Relaxed structures: NbSiC2

In NbSiC2, one Nb atom in 8 (site 1 of 2) was replaced by Zr, Sb or W. All runs used one cell of 32 atoms, in which the atoms and the lattice relaxed.

Zr substituting for Nb (site 1 of 2) in NbSiC2 (P3m1), 1 in 8, relaxed in r2SCAN (VASP):
{"group": "P3m1", "cell": {"a": 6.471, "c": 10.958}, "sites": [["C", "1a", 0, 0, 0.2197], ["C", "1b", "1/3", "2/3", 0.001], ["C", "1b", "1/3", "2/3", 0.5037], ["C", "1c", "2/3", "1/3", 0.7747], ["C", "3d", 0.1678, 0.3355, 0.7761], ["C", "3d", 0.3349, 0.1674, 0.9994], ["C", "3d", 0.3443, 0.1722, 0.508], ["C", "3d", 0.5, 0.0001, 0.2278], ["Nb", "1b", "1/3", "2/3", 0.6938], ["Nb", "3d", 0.3325, 0.1663, 0.6948], ["Nb", "3d", 0.5003, 0.0007, 0.4277], ["Si", "1b", "1/3", "2/3", 0.1776], ["Si", "1c", "2/3", "1/3", 0.9455], ["Si", "3d", 0.1669, 0.3338, 0.9468], ["Si", "3d", 0.3329, 0.1665, 0.1754], ["Zr", "1a", 0, 0, 0.4239]]}

Zr substituting for Nb (site 1 of 2) in NbSiC2 (P3m1), 1 in 8, relaxed in PBEsol (VASP):
{"group": "P3m1", "cell": {"a": 6.438, "c": 10.933}, "sites": [["C", "1a", 0, 0, 0.2206], ["C", "1b", "1/3", "2/3", 0.0014], ["C", "1b", "1/3", "2/3", 0.5048], ["C", "1c", "2/3", "1/3", 0.7734], ["C", "3d", 0.1678, 0.3357, 0.776], ["C", "3d", 0.3349, 0.1675, 0.9995], ["C", "3d", 0.3462, 0.1731, 0.5074], ["C", "3d", 0.5001, 0.0003, 0.2283], ["Nb", "1b", "1/3", "2/3", 0.6939], ["Nb", "3d", 0.0007, 0.5004, 0.4265], ["Nb", "3d", 0.3314, 0.1657, 0.6938], ["Si", "1b", "1/3", "2/3", 0.1786], ["Si", "1c", "2/3", "1/3", 0.9453], ["Si", "3d", 0.1669, 0.3338, 0.9474], ["Si", "3d", 0.3333, 0.1666, 0.1764], ["Zr", "1a", 0, 0, 0.4242]]}

Sb substituting for Nb (site 1 of 2) in NbSiC2 (P3m1), 1 in 8, relaxed in r2SCAN (VASP):
{"group": "P3m1", "cell": {"a": 6.448, "c": 11.021}, "sites": [["C", "1a", 0, 0, 0.2194], ["C", "1b", "1/3", "2/3", 0.002], ["C", "1b", "1/3", "2/3", 0.5005], ["C", "1c", "2/3", "1/3", 0.7765], ["C", "3d", 0.0001, 0.5001, 0.2276], ["C", "3d", 0.1688, 0.3376, 0.7773], ["C", "3d", 0.3329, 0.1665, 0.5087], ["C", "3d", 0.3335, 0.1668, 0.0003], ["Nb", "1b", "1/3", "2/3", 0.6897], ["Nb", "3d", 0.3317, 0.1659, 0.6973], ["Nb", "3d", 0.5027, 0.0054, 0.4278], ["Sb", "1a", 0, 0, 0.4182], ["Si", "1b", "1/3", "2/3", 0.1769], ["Si", "1c", "2/3", "1/3", 0.9465], ["Si", "3d", 0.1677, 0.3353, 0.9466], ["Si", "3d", 0.34, 0.17, 0.1739]]}

Sb substituting for Nb (site 1 of 2) in NbSiC2 (P3m1), 1 in 8, relaxed in PBEsol (VASP):
{"group": "P3m1", "cell": {"a": 6.415, "c": 11.008}, "sites": [["C", "1a", 0, 0, 0.2186], ["C", "1b", "1/3", "2/3", 0.0026], ["C", "1b", "1/3", "2/3", 0.5019], ["C", "1c", "2/3", "1/3", 0.7752], ["C", "3d", 0, 0.5, 0.2283], ["C", "3d", 0.1692, 0.3383, 0.7773], ["C", "3d", 0.3338, 0.1669, 0.0002], ["C", "3d", 0.3348, 0.1674, 0.509], ["Nb", "1b", "1/3", "2/3", 0.6904], ["Nb", "3d", 0.3305, 0.1652, 0.6963], ["Nb", "3d", 0.5022, 0.0044, 0.4271], ["Sb", "1a", 0, 0, 0.4161], ["Si", "1b", "1/3", "2/3", 0.1781], ["Si", "1c", "2/3", "1/3", 0.9461], ["Si", "3d", 0.1677, 0.3354, 0.9471], ["Si", "3d", 0.3404, 0.1702, 0.1743]]}

W substituting for Nb (site 1 of 2) in NbSiC2 (P3m1), 1 in 8, relaxed in r2SCAN (VASP):
{"group": "P3m1", "cell": {"a": 6.416, "c": 10.95}, "sites": [["C", "1a", 0, 0, 0.2305], ["C", "1b", "1/3", "2/3", 0.5035], ["C", "1b", "1/3", "2/3", 0], ["C", "1c", "2/3", "1/3", 0.7786], ["C", "3d", 0.0002, 0.5001, 0.2272], ["C", "3d", 0.166, 0.3319, 0.7754], ["C", "3d", 0.3216, 0.1608, 0.5043], ["C", "3d", 0.3325, 0.1662, 0.001], ["Nb", "1b", "1/3", "2/3", 0.6899], ["Nb", "3d", 0.3363, 0.1682, 0.6942], ["Nb", "3d", 0.5015, 0.003, 0.4256], ["Si", "1b", "1/3", "2/3", 0.1765], ["Si", "1c", "2/3", "1/3", 0.9488], ["Si", "3d", 0.1666, 0.3332, 0.9467], ["Si", "3d", 0.3331, 0.1666, 0.1774], ["W", "1a", 0, 0, 0.4253]]}

W substituting for Nb (site 1 of 2) in NbSiC2 (P3m1), 1 in 8, relaxed in PBEsol (VASP):
{"group": "P3m1", "cell": {"a": 6.388, "c": 10.922}, "sites": [["C", "1a", 0, 0, 0.2305], ["C", "1b", "1/3", "2/3", 0.0001], ["C", "1b", "1/3", "2/3", 0.5017], ["C", "1c", "2/3", "1/3", 0.7788], ["C", "3d", 0.0003, 0.5002, 0.2281], ["C", "3d", 0.1662, 0.3324, 0.7746], ["C", "3d", 0.3203, 0.1602, 0.5046], ["C", "3d", 0.3324, 0.1662, 0.0012], ["Nb", "1b", "1/3", "2/3", 0.6883], ["Nb", "3d", 0.3369, 0.1684, 0.6937], ["Nb", "3d", 0.502, 0.004, 0.4255], ["Si", "1b", "1/3", "2/3", 0.1774], ["Si", "1c", "2/3", "1/3", 0.9496], ["Si", "3d", 0.1667, 0.3334, 0.9468], ["Si", "3d", 0.3333, 0.1667, 0.1782], ["W", "1a", 0, 0, 0.4234]]}
